Relaxed structures: Cd4MgHgSe4Te2

In Cd4MgHgSe4Te2 at 3 GPa, every Hg atom was replaced by Be, Zn or Pb. Each began in the structure of Cd4MgHgSe4Te2, and the atoms and the lattice relaxed at 3 GPa within its symmetry.

Cd4MgBeSe4Te2 (Pmm2), at 3 GPa, relaxed in HSE06:
{"group": "Pmm2", "cell": {"a": 4.178, "b": 4.213, "c": 18.334}, "sites": [["Be", "1d", 0.5, 0.5, 0.174], ["Cd", "1a", 0, 0, 0.0077], ["Cd", "1a", 0, 0, 0.3169], ["Cd", "1d", 0.5, 0.5, 0.4861], ["Cd", "1d", 0.5, 0.5, 0.8385], ["Mg", "1a", 0, 0, 0.6758], ["Se", "1b", 0, 0.5, 0.2318], ["Se", "1b", 0, 0.5, 0.9236], ["Se", "1c", 0.5, 0, 0.402], ["Se", "1c", 0.5, 0, 0.754], ["Te", "1b", 0, 0.5, 0.5837], ["Te", "1c", 0.5, 0, 0.1057]]}

Cd4MgBeSe4Te2 (Pmm2), at 3 GPa, relaxed in r2SCAN:
{"group": "Pmm2", "cell": {"a": 4.179, "b": 4.214, "c": 18.316}, "sites": [["Be", "1d", 0.5, 0.5, 0.1742], ["Cd", "1a", 0, 0, 0.0074], ["Cd", "1a", 0, 0, 0.3171], ["Cd", "1d", 0.5, 0.5, 0.4861], ["Cd", "1d", 0.5, 0.5, 0.8384], ["Mg", "1a", 0, 0, 0.676], ["Se", "1b", 0, 0.5, 0.2322], ["Se", "1b", 0, 0.5, 0.9234], ["Se", "1c", 0.5, 0, 0.4021], ["Se", "1c", 0.5, 0, 0.754], ["Te", "1b", 0, 0.5, 0.5837], ["Te", "1c", 0.5, 0, 0.1054]]}

Cd4MgZnSe4Te2 (Pmm2), at 3 GPa, relaxed in HSE06:
{"group": "Pmm2", "cell": {"a": 4.286, "b": 4.306, "c": 18.206}, "sites": [["Cd", "1a", 0, 0, 0.3261], ["Cd", "1a", 0, 0, 0.9985], ["Cd", "1d", 0.5, 0.5, 0.4907], ["Cd", "1d", 0.5, 0.5, 0.8339], ["Mg", "1a", 0, 0, 0.6763], ["Se", "1b", 0, 0.5, 0.2438], ["Se", "1b", 0, 0.5, 0.9163], ["Se", "1c", 0.5, 0, 0.4085], ["Se", "1c", 0.5, 0, 0.7515], ["Te", "1b", 0, 0.5, 0.5859], ["Te", "1c", 0.5, 0, 0.0938], ["Zn", "1d", 0.5, 0.5, 0.1746]]}

Cd4MgZnSe4Te2 (Pmm2), at 3 GPa, relaxed in r2SCAN:
{"group": "Pmm2", "cell": {"a": 4.278, "b": 4.301, "c": 18.175}, "sites": [["Cd", "1a", 0, 0, 0.3255], ["Cd", "1a", 0, 0, 0.9989], ["Cd", "1d", 0.5, 0.5, 0.4902], ["Cd", "1d", 0.5, 0.5, 0.8342], ["Mg", "1a", 0, 0, 0.6764], ["Se", "1b", 0, 0.5, 0.2432], ["Se", "1b", 0, 0.5, 0.9168], ["Se", "1c", 0.5, 0, 0.408], ["Se", "1c", 0.5, 0, 0.7518], ["Te", "1b", 0, 0.5, 0.5858], ["Te", "1c", 0.5, 0, 0.0945], ["Zn", "1d", 0.5, 0.5, 0.1747]]}

Cd4MgPbSe4Te2 (Pmm2), at 3 GPa, relaxed in HSE06:
{"group": "Pmm2", "cell": {"a": 4.343, "b": 4.418, "c": 19.017}, "sites": [["Cd", "1a", 0, 0, 0.0252], ["Cd", "1a", 0, 0, 0.6486], ["Cd", "1d", 0.5, 0.5, 0.1777], ["Cd", "1d", 0.5, 0.5, 0.4961], ["Mg", "1a", 0, 0, 0.3232], ["Pb", "1d", 0.5, 0.5, 0.824], ["Se", "1b", 0, 0.5, 0.2556], ["Se", "1b", 0, 0.5, 0.5739], ["Se", "1c", 0.5, 0, 0.1029], ["Se", "1c", 0.5, 0, 0.7263], ["Te", "1b", 0, 0.5, 0.9376], ["Te", "1c", 0.5, 0, 0.4088]]}

Cd4MgPbSe4Te2 (Pmm2), at 3 GPa, relaxed in r2SCAN:
{"group": "Pmm2", "cell": {"a": 4.339, "b": 4.413, "c": 19.003}, "sites": [["Cd", "1a", 0, 0, 0.0255], ["Cd", "1a", 0, 0, 0.6484], ["Cd", "1d", 0.5, 0.5, 0.1778], ["Cd", "1d", 0.5, 0.5, 0.4962], ["Mg", "1a", 0, 0, 0.323], ["Pb", "1d", 0.5, 0.5, 0.8238], ["Se", "1b", 0, 0.5, 0.2556], ["Se", "1b", 0, 0.5, 0.574], ["Se", "1c", 0.5, 0, 0.1032], ["Se", "1c", 0.5, 0, 0.7259], ["Te", "1b", 0, 0.5, 0.9378], ["Te", "1c", 0.5, 0, 0.4088]]}
